Relaxed structures: GeC

One point defect at a time was put into GeC: Ge-on-C antisite (site 1 of 2); Ge vacancy (site 1 of 2); Ge vacancy (site 2 of 2). The perfect cell has 32 atoms. Its lattice was held, and the atoms relaxed.

A neutral Ge-on-C antisite (site 1 of 2) in GeC (P63mc), 32-atom cell, relaxed in r2SCAN:
{"group": "P3m1", "cell": {"a": 6.449, "c": 10.574}, "sites": [["C", "1b", "1/3", "2/3", 0.7505], ["C", "1c", "2/3", "1/3", 0.0015], ["C", "1c", "2/3", "1/3", 0.4987], ["C", "3d", 0.0014, 0.5007, 0.2507], ["C", "3d", 0.1696, 0.3392, 0.5058], ["C", "3d", 0.17, 0.3399, 0.9927], ["C", "3d", 0.3343, 0.1672, 0.7501], ["Ge", "1a", 0, 0, 0.0355], ["Ge", "1a", 0, 0, 0.2451], ["Ge", "1b", "1/3", "2/3", 0.5698], ["Ge", "1c", "2/3", "1/3", 0.312], ["Ge", "1c", "2/3", "1/3", 0.8138], ["Ge", "3d", 0.0019, 0.5009, 0.062], ["Ge", "3d", 0.1685, 0.3369, 0.8092], ["Ge", "3d", 0.1811, 0.3621, 0.3218], ["Ge", "3d", 0.3347, 0.1674, 0.5629]]}

A neutral Ge-on-C antisite (site 1 of 2) in GeC (P63mc), 32-atom cell, relaxed in PBEsol:
{"group": "P3m1", "cell": {"a": 6.445, "c": 10.566}, "sites": [["C", "1b", "1/3", "2/3", 0.7505], ["C", "1c", "2/3", "1/3", 0.0016], ["C", "1c", "2/3", "1/3", 0.4987], ["C", "3d", 0.0012, 0.5006, 0.2506], ["C", "3d", 0.1695, 0.339, 0.506], ["C", "3d", 0.1702, 0.3404, 0.9927], ["C", "3d", 0.3344, 0.1672, 0.7501], ["Ge", "1a", 0, 0, 0.0343], ["Ge", "1a", 0, 0, 0.2445], ["Ge", "1b", "1/3", "2/3", 0.5698], ["Ge", "1c", "2/3", "1/3", 0.3119], ["Ge", "1c", "2/3", "1/3", 0.8139], ["Ge", "3d", 0.0018, 0.5009, 0.0621], ["Ge", "3d", 0.1685, 0.337, 0.8091], ["Ge", "3d", 0.1813, 0.3625, 0.322], ["Ge", "3d", 0.3348, 0.1674, 0.5629]]}
